Relaxed structures: Ca2Cu

Films of Ca2Cu with (010) faces were cut to different thicknesses. Each has the bulk's composition, and bare surfaces. The in-plane lattice was held at the bulk's, and all atoms relaxed.

Ca2Cu (Pnma), relaxed in PBEsol (GPAW):
{"group": "Pnma", "cell": {"a": 5.968, "b": 4.126, "c": 14.297}, "sites": [["Ca", "4c", 0.1317, 0.75, 0.8353], ["Ca", "4c", 0.1333, 0.25, 0.5913], ["Cu", "4c", 0.1083, 0.25, 0.9843]]}

The (010) surface of Ca2Cu (Pnma), 4.1 Å film, relaxed in PBEsol (GPAW):
12
Lattice="14.2971 0 0 0 5.9683 0 0 0 15.0627" pbc="T T F"
Ca 12.155 0.621 6.114
Ca 9.291 3.606 6.114
Ca 1.492 2.271 6.695
Ca 5.656 5.255 6.695
Cu 6.731 2.186 6.778
Cu 0.418 5.17 6.778
Cu 13.879 0.799 8.285
Cu 7.567 3.783 8.285
Ca 8.641 0.713 8.368
Ca 12.805 3.697 8.368
Ca 5.006 2.363 8.948
Ca 2.142 5.347 8.948

The (010) surface of Ca2Cu (Pnma), 6.2 Å film, relaxed in PBEsol (GPAW):
18
Lattice="14.2971 0 0 0 5.9683 0 0 0 17.1253" pbc="T T F"
Ca 1.281 2.246 6.448
Ca 5.868 5.23 6.448
Ca 12.011 0.722 6.572
Cu 6.88 2.297 6.62
Ca 9.435 3.706 6.572
Cu 0.269 5.281 6.62
Cu 14.129 0.729 8.563
Ca 8.443 0.779 8.563
Ca 4.775 2.229 8.563
Cu 7.317 3.713 8.563
Ca 13.003 3.763 8.563
Ca 2.374 5.213 8.563
Cu 6.88 2.297 10.505
Cu 0.269 5.281 10.505
Ca 12.011 0.722 10.553
Ca 9.435 3.706 10.553
Ca 1.281 2.246 10.677
Ca 5.868 5.23 10.677

The (010) surface of Ca2Cu (Pnma), 8.3 Å film, relaxed in PBEsol (GPAW):
24
Lattice="14.2971 0 0 0 5.9683 0 0 0 19.188" pbc="T T F"
Ca 12.062 0.673 6.496
Ca 1.406 2.186 6.53
Ca 9.383 3.657 6.496
Ca 5.743 5.171 6.53
Cu 6.762 2.217 6.655
Cu 0.386 5.201 6.655
Cu 14.122 0.678 8.52
Ca 8.425 0.761 8.534
Cu 7.324 3.662 8.52
Ca 13.021 3.745 8.534
Ca 4.767 2.196 8.736
Ca 2.382 5.181 8.736
Ca 11.915 0.788 10.452
Ca 9.53 3.772 10.452
Ca 1.276 2.223 10.654
Cu 6.973 2.306 10.668
Ca 5.872 5.207 10.654
Cu 0.175 5.29 10.668
Cu 13.911 0.767 12.533
Cu 7.535 3.751 12.533
Ca 8.554 0.798 12.658
Ca 4.914 2.312 12.692
Ca 12.891 3.782 12.658
Ca 2.235 5.296 12.692
